Relaxed structures: KLi4NbO5

In KLi4NbO5, a fraction x of the Nb atoms was replaced by Ta. Every composition used one cell of 22 atoms with 2 of these sites, and the atoms and the lattice relaxed.

KLi4NbO5 (P-1), relaxed in LDA (Quantum ESPRESSO):
{"group": "P-1", "cell": {"a": 5.683, "b": 5.784, "c": 8.019, "alpha": 88.02, "beta": 78.94, "gamma": 60.88}, "sites": [["K", "2i", 0.382, 0.7667, 0.4208], ["Li", "2i", 0.0915, 0.6014, 0.8924], ["Li", "2i", 0.1139, 0.3347, 0.3905], ["Li", "2i", 0.3422, 0.9999, 0.1227], ["Li", "2i", 0.3988, 0.395, 0.0887], ["Nb", "2i", 0.1455, 0.0579, 0.805], ["O", "2i", 0.0199, 0.8403, 0.7178], ["O", "2i", 0.07, 0.2962, 0.6353], ["O", "2i", 0.2224, 0.7679, 0.0254], ["O", "2i", 0.2601, 0.2458, 0.9507], ["O", "2i", 0.4757, 0.1826, 0.2792]]}

KLi4TaO5 (P-1), relaxed in LDA (Quantum ESPRESSO) (doubtful):
{"group": "P-1", "cell": {"a": 5.686, "b": 5.775, "c": 7.978, "alpha": 87.95, "beta": 78.85, "gamma": 60.96}, "sites": [["K", "2i", 0.3821, 0.7645, 0.4208], ["Li", "2i", 0.0908, 0.5983, 0.8877], ["Li", "2i", 0.1151, 0.3313, 0.3936], ["Li", "2i", 0.3434, 0.0008, 0.1246], ["Li", "2i", 0.3954, 0.3972, 0.0907], ["O", "2i", 0.0182, 0.8443, 0.7161], ["O", "2i", 0.0651, 0.302, 0.6409], ["O", "2i", 0.2215, 0.7706, 0.0212], ["O", "2i", 0.2599, 0.2458, 0.952], ["O", "2i", 0.4767, 0.1796, 0.2812], ["Ta", "2i", 0.146, 0.0562, 0.8077]]}
